Computed properties of HfSn2SiO8 (Pm)

The starting structure is that of SnO2 (P4_2/mnm), with 1/4 of the Sn replaced by Hf and 1/4 of the Sn replaced by Si in one ordered arrangement.

Our DFT code relaxed the cell in PBEsol, with our DFT code's soft PAW datasets, plane waves to 420 eV, Gaussian smearing of 0.02 eV. That geometry also served for the hybrid PBE0@PBE (GPAW). A copy was also relaxed with the machine-learned potential MACE-MPA-0.

Computing times, on virtual CPUs of a shared Intel Xeon (Granite Rapids) server
Method | k-points | One run
PBEsol (our DFT code) | 6×9×3 | 1.8 min on 1 CPU
r2SCAN (our DFT code) | 6×9×3 | 66 s on 1 CPU
PBE0@PBE (GPAW) | 3×5×2 | not given
MACE-MPA-0 | n/a | under 1 s on 1 CPU
One run is the wall time to compute the 12-atom cell from scratch, at fixed geometry with those k-points, plus any analysis of its bands, orbitals and charges, which differs between methods.

A machine-learned potential finds that this structure, once disturbed, distorts and gains at least 61 meV per atom.

The crystal is monoclinic (Pm). Its primitive cell in extended XYZ format, in Å:
12
Lattice="4.6259 0 0.0495 0 3.0958 0 0.0986 0 9.3455" pbc="T T T"
O 1.105 1.548 3.596
O 3.548 1.548 1.135
O 1.493 0 1.582
O 3.176 0 3.17
O 0.963 1.548 8.549
O 3.823 1.548 5.522
O 1.464 0 6.057
O 3.309 0 7.979
Si 2.344 1.548 2.373
Sn 2.388 1.548 7.013
Sn 0.082 0 4.503
Hf 4.604 0 0.218

Hf has 6 O at 2.03 to 2.11 Å; Si has 6 O at 1.73 to 1.94 Å; Sn has 6 O at 2.03 to 2.10 Å.

Band gap (eV): PBEsol gives 1.92, PBE0@PBE gives 4.50
Formation energy (eV/atom): PBEsol gives −2.343, MACE-MPA-0 gives −2.433
Volume per atom (Å³): PBEsol gives 11.15, MACE-MPA-0 gives 11.41
Harmonic-mean electron mass (m_e): PBEsol gives 0.312
Harmonic-mean hole mass (m_e): PBEsol gives 1.68

In PBEsol the gap is direct; the valence edge is mainly O p; the conduction edge is mainly Sn s and O s.

At 0 K, MACE-MPA-0 finds it unstable, with imaginary vibration at the zone centre (down to 147i cm⁻¹).